Relaxed structures: C

A second layer was laid on a sheet of pure C, in different stackings. The atoms and the in-plane lattice relaxed, and the threefold axis kept the layers from sliding.

A sheet of C, two layers, parallel, C over C, relaxed in rev-vdW-DF2 (Quantum ESPRESSO):
4
Lattice="2.4682 0 0 -1.2341 2.1375 0 0 0 16.4" pbc="T T F"
C 0 0 6.45
C 1.234 0.712 6.45
C 0 0 9.95
C 1.234 0.712 9.95

A sheet of C, two layers, parallel, C over C, relaxed in r2SCAN+rVV10 (VASP):
4
Lattice="2.4567 0 0 -1.2284 2.1276 0 0 0 16.4" pbc="T T F"
C 0 0 6.441
C 1.228 0.709 6.441
C 0 0 9.959
C 1.228 0.709 9.959
